Relaxed structures: Ca2SSe

Biaxial strain was applied to Ca2SSe in the (001) plane. Positive strain is tensile. The atoms and the rest of the lattice relaxed, so that the only stress is the imposed one.

Ca2SSe (P4/mmm), -1.5% biaxial strain in the (001) plane, relaxed in r2SCAN (VASP):
{"group": "P4/mmm", "cell": {"a": 4.059, "c": 5.858}, "sites": [["Ca", "1a", 0, 0, 0], ["Ca", "1d", 0.5, 0.5, 0.5], ["S", "1c", 0.5, 0.5, 0], ["Se", "1b", 0, 0, 0.5]]}

Ca2SSe (P4/mmm), -1.5% biaxial strain in the (001) plane, relaxed in PBEsol (Quantum ESPRESSO):
{"group": "P4/mmm", "cell": {"a": 4.008, "c": 5.783}, "sites": [["Ca", "1a", 0, 0, 0], ["Ca", "1d", 0.5, 0.5, 0.5], ["S", "1c", 0.5, 0.5, 0], ["Se", "1b", 0, 0, 0.5]]}

Ca2SSe (P4/mmm), -0.75% biaxial strain in the (001) plane, relaxed in r2SCAN (VASP):
{"group": "P4/mmm", "cell": {"a": 4.09, "c": 5.843}, "sites": [["Ca", "1a", 0, 0, 0], ["Ca", "1d", 0.5, 0.5, 0.5], ["S", "1c", 0.5, 0.5, 0], ["Se", "1b", 0, 0, 0.5]]}

Ca2SSe (P4/mmm), -0.75% biaxial strain in the (001) plane, relaxed in PBEsol (Quantum ESPRESSO):
{"group": "P4/mmm", "cell": {"a": 4.038, "c": 5.768}, "sites": [["Ca", "1a", 0, 0, 0], ["Ca", "1d", 0.5, 0.5, 0.5], ["S", "1c", 0.5, 0.5, 0], ["Se", "1b", 0, 0, 0.5]]}

Ca2SSe (P4/mmm), +0.75% biaxial strain in the (001) plane, relaxed in r2SCAN (VASP):
{"group": "P4/mmm", "cell": {"a": 4.152, "c": 5.813}, "sites": [["Ca", "1a", 0, 0, 0], ["Ca", "1d", 0.5, 0.5, 0.5], ["S", "1c", 0.5, 0.5, 0], ["Se", "1b", 0, 0, 0.5]]}

Ca2SSe (P4/mmm), +0.75% biaxial strain in the (001) plane, relaxed in PBEsol (Quantum ESPRESSO):
{"group": "P4/mmm", "cell": {"a": 4.099, "c": 5.74}, "sites": [["Ca", "1a", 0, 0, 0], ["Ca", "1d", 0.5, 0.5, 0.5], ["S", "1c", 0.5, 0.5, 0], ["Se", "1b", 0, 0, 0.5]]}

Ca2SSe (P4/mmm), +1.5% biaxial strain in the (001) plane, relaxed in r2SCAN (VASP):
{"group": "P4/mmm", "cell": {"a": 4.183, "c": 5.798}, "sites": [["Ca", "1a", 0, 0, 0], ["Ca", "1d", 0.5, 0.5, 0.5], ["S", "1c", 0.5, 0.5, 0], ["Se", "1b", 0, 0, 0.5]]}

Ca2SSe (P4/mmm), +1.5% biaxial strain in the (001) plane, relaxed in PBEsol (Quantum ESPRESSO):
{"group": "P4/mmm", "cell": {"a": 4.13, "c": 5.727}, "sites": [["Ca", "1a", 0, 0, 0], ["Ca", "1d", 0.5, 0.5, 0.5], ["S", "1c", 0.5, 0.5, 0], ["Se", "1b", 0, 0, 0.5]]}

Ca2SSe (P4/mmm), +1.5% biaxial strain in the (001) plane, other dimensions held, relaxed in r2SCAN (VASP):
{"group": "P4/mmm", "cell": {"a": 4.183, "c": 5.828}, "sites": [["Ca", "1a", 0, 0, 0], ["Ca", "1d", 0.5, 0.5, 0.5], ["S", "1c", 0.5, 0.5, 0], ["Se", "1b", 0, 0, 0.5]]}

Ca2SSe (P4/mmm), +1.5% biaxial strain in the (001) plane, other dimensions held, relaxed in PBEsol (Quantum ESPRESSO):
{"group": "P4/mmm", "cell": {"a": 4.13, "c": 5.754}, "sites": [["Ca", "1a", 0, 0, 0], ["Ca", "1d", 0.5, 0.5, 0.5], ["S", "1c", 0.5, 0.5, 0], ["Se", "1b", 0, 0, 0.5]]}
